Crystal record: PbSn2ZnSe3S (Cm)

This crystal was modelled from PbSn2ZnS4 (Cm; itself made from PbSnSeTe by substitution) by replacing 75% of the S by Se in an ordered pattern.

Method
The DFT code relaxed the cell in r2SCAN, with the DFT code's soft PAW datasets, plane waves to 500 eV, Gaussian smearing of 0.02 eV. A copy was also relaxed with the hybrid HSE06 and PBEsol.

Computing times, on virtual CPUs of a shared AMD EPYC server
Method | k-points | One run
r2SCAN | 6×6×4 | 1.9 min on 1 CPU
PBEsol | 6×6×4 | 67 s on 1 CPU
r2SCAN+rVV10+SOC | 6×6×4 | 2.5 min on 4 CPUs
HSE06 | 4×4×3 | 90 s on 2 CPUs
PBEsol0+SOC | 4×4×3 | 2.7 min on 16 CPUs
One run is the wall time to compute the 8-atom cell from scratch, at fixed geometry with those k-points, plus any analysis of its bands, orbitals and charges, which differs between methods. Semilocal runs correct the energies, forces and stresses of HSE06 and PBEsol0+SOC for a coarse k-mesh, and a single run's time leaves them out.

Spin-orbit coupling is left out of the properties listed below, though the crystal holds Pb. The formation energy's elemental references include the S8 molecule. The HSE06 k-mesh is coarse, which can put its gap about 0.05 eV off.

Structure
The crystal is monoclinic (Cm). Its primitive cell in JSON:
{"lattice_angstrom": [[2.0618, 2.0403, -7.7739], [2.0618, -2.0403, -7.7739], [-7.1372, 0.0, 0.1709]], "species": ["S", "Se", "Se", "Se", "Zn", "Sn", "Sn", "Pb"], "fractional": [[0.1181, 0.1181, 0.3959], [0.4039, 0.4039, 0.2285], [0.5828, 0.5828, 0.8153], [0.8289, 0.8289, 0.6438], [0.5501, 0.5501, 0.4596], [0.7904, 0.7904, 0.2496], [0.2288, 0.2288, 0.7427], [0.997, 0.997, 0.9647]]}

Stability
At 0 K, r2SCAN finds no imaginary vibration at the zone centre. Its r2SCAN energy of mixing from PbSn2ZnS4 and PbSn2ZnSe4 in the Cm structure is +7 meV/atom.

Properties
Property | r2SCAN | HSE06 | PBEsol
Band gap (eV) | 1.05 | 1.28 | 0.56
Formation energy (eV/atom) | −0.557 | −0.524 | −0.467
Volume per atom (Å³) | 28.12 | 28.21 | 26.34
Mean static permittivity | 22.0 | n/a | n/a
Bulk modulus (GPa) | n/a | n/a | 30

In r2SCAN the gap is indirect.